Tetragonal ZrNbMo2Cr4C4 from first principles

ZrNbMo2Cr4C4 was built from NbMoCr2C2 (P4mm; itself made from NbCrN by substitution) by replacing 50% of the Nb by Zr in an ordered pattern.

How was it computed?
r2SCAN: meta-GGA DFT (our DFT code), gave the structure
HSE06: hybrid DFT (our DFT code), relaxed for itself
PBEsol: plane-wave DFT (our DFT code), relaxed for itself

Computing times, on virtual CPUs of a shared AMD EPYC server
Method | k-points | One run
r2SCAN (our DFT code) | 8×8×8 | 91 s on 1 CPU
PBEsol (our DFT code) | 8×8×8 | 68 s on 1 CPU
OFR2 (VASP) | 8×8×8 | not given
r2SCAN+rVV10 (our DFT code) | 8×8×8 | 66 s on 2 CPUs
HISS (our DFT code) | 8×8×8 | 76 s on 12 CPUs
HSE06 (our DFT code) | 8×8×8 | 63 s on 12 CPUs
One run is the wall time to compute the 12-atom cell from scratch, at fixed geometry with those k-points, plus any analysis of its bands, orbitals and charges, which differs between methods.

The properties listed below are for a state with no moment on Cr. The formation energy's elemental references include diamond-cubic C. HSE06 tends to make a metal's bands too wide and its moments too large, so a GGA is often nearer to measurement. The density of states is a broadened average over interpolated bands, and can be 20% or more from the value at the Fermi level itself.

What does the calculation predict?
Method | Formation energy (eV/atom) | Volume per atom (Å³) | Bulk modulus (GPa) | Density of states within 0.4 eV of E_F (states/eV per atom)
r2SCAN | −0.158 | 11.50 | 270 | 0.61
HSE06 | 0.125 | 11.27 | 285 | 0.46
PBEsol | −0.231 | 11.28 | 277 | 0.63

It has no band gap in r2SCAN, and the states at the Fermi level are mainly Cr d and Mo d. It has none in HISS or HSE06 either.

What is known of its stability?
At 0 K, PBEsol finds no imaginary vibration at the zone centre.

Where are the atoms?
The crystal is tetragonal (I4mm). Its primitive cell in POSCAR format:
ZrNbMo2Cr4C4
1.0
-3.1203 3.1203 0
-3.1203 -3.1203 0
3.1203 0 7.0897
C Cr Zr Nb Mo
4 4 1 1 2
Direct
0.0774 0.0774 0.1548
0.5794 0.5794 0.1589
0.4235 0.9235 0.8471
0.9235 0.4235 0.8471
0.2113 0.2113 0.4227
0.7123 0.7123 0.4247
0.2856 0.7856 0.5713
0.7856 0.2856 0.5713
0.4219 0.4219 0.8438
0.925 0.925 0.8499
0.0771 0.5771 0.1543
0.5771 0.0771 0.1543